Relaxed structures: Fe3Co2Ni

One point defect at a time was put into Fe3Co2Ni: Ni vacancy; Fe-on-Ni antisite; Co-on-Ni antisite. The perfect cell has 24 atoms. Its lattice was held, and the atoms relaxed.

Fe3Co2Ni (P4/mmm), spin-polarized, relaxed in PBEsol (VASP):
{"group": "P4/mmm", "cell": {"a": 2.835, "c": 8.193}, "sites": [["Co", "2h", 0.5, 0.5, 0.3312], ["Fe", "1b", 0, 0, 0.5], ["Fe", "2g", 0, 0, 0.167], ["Ni", "1c", 0.5, 0.5, 0]]}

A neutral Fe-on-Ni antisite in Fe3Co2Ni (P4/mmm), 24-atom cell, spin-polarized, relaxed in PBEsol (VASP) (doubtful: the result may have an error that comes from the set-up or the analysis):
{"group": "I4/mmm", "cell": {"a": 5.67, "c": 16.387}, "sites": [["Co", "4e", 0, 0, 0.167], ["Co", "4e", 0, 0, 0.3345], ["Co", "8g", 0, 0.5, 0.1659], ["Fe", "2a", 0, 0, 0], ["Fe", "8f", 0.25, 0.25, 0.25], ["Fe", "16m", 0.2491, 0.2491, 0.0837], ["Ni", "2b", 0, 0, 0.5], ["Ni", "4c", 0, 0.5, 0]]}

A neutral Co-on-Ni antisite in Fe3Co2Ni (P4/mmm), 24-atom cell, spin-polarized, relaxed in PBEsol (VASP) (doubtful: the result may have an error that comes from the set-up or the analysis):
{"group": "I4/mmm", "cell": {"a": 5.67, "c": 16.387}, "sites": [["Co", "2a", 0, 0, 0], ["Co", "4e", 0, 0, 0.1667], ["Co", "4e", 0, 0, 0.3347], ["Co", "8g", 0, 0.5, 0.1657], ["Fe", "8f", 0.25, 0.25, 0.25], ["Fe", "16m", 0.2489, 0.2489, 0.0835], ["Ni", "2b", 0, 0, 0.5], ["Ni", "4c", 0, 0.5, 0]]}
